Relaxed structures: K

Hydrostatic pressure was applied to K. The atoms and the lattice relaxed at each pressure.

K (Im-3m), relaxed in r2SCAN+rVV10 (VASP):
{"group": "Im-3m", "cell": {"a": 5.3}, "sites": [["K", "2a", 0, 0, 0]]}

K (Im-3m), at 2 GPa, relaxed in PBEsol (VASP):
{"group": "Im-3m", "cell": {"a": 4.709}, "sites": [["K", "2a", 0, 0, 0]]}

K (Im-3m), at 2 GPa, relaxed in r2SCAN+rVV10 (VASP):
{"group": "Im-3m", "cell": {"a": 4.777}, "sites": [["K", "2a", 0, 0, 0]]}

K (Im-3m), at 4 GPa, relaxed in PBEsol (VASP):
{"group": "Im-3m", "cell": {"a": 4.474}, "sites": [["K", "2a", 0, 0, 0]]}

K (Im-3m), at 4 GPa, relaxed in PBE (Quantum ESPRESSO):
{"group": "Im-3m", "cell": {"a": 4.501}, "sites": [["K", "2a", 0, 0, 0]]}

K (Im-3m), at 4 GPa, relaxed in r2SCAN+rVV10 (VASP):
{"group": "Im-3m", "cell": {"a": 4.535}, "sites": [["K", "2a", 0, 0, 0]]}

K (Im-3m), at 6 GPa, relaxed in PBEsol (VASP):
{"group": "Im-3m", "cell": {"a": 4.318}, "sites": [["K", "2a", 0, 0, 0]]}

K (Im-3m), at 6 GPa, relaxed in PBE (Quantum ESPRESSO):
{"group": "Im-3m", "cell": {"a": 4.346}, "sites": [["K", "2a", 0, 0, 0]]}

K (Im-3m), at 6 GPa, relaxed in r2SCAN+rVV10 (VASP):
{"group": "Im-3m", "cell": {"a": 4.375}, "sites": [["K", "2a", 0, 0, 0]]}
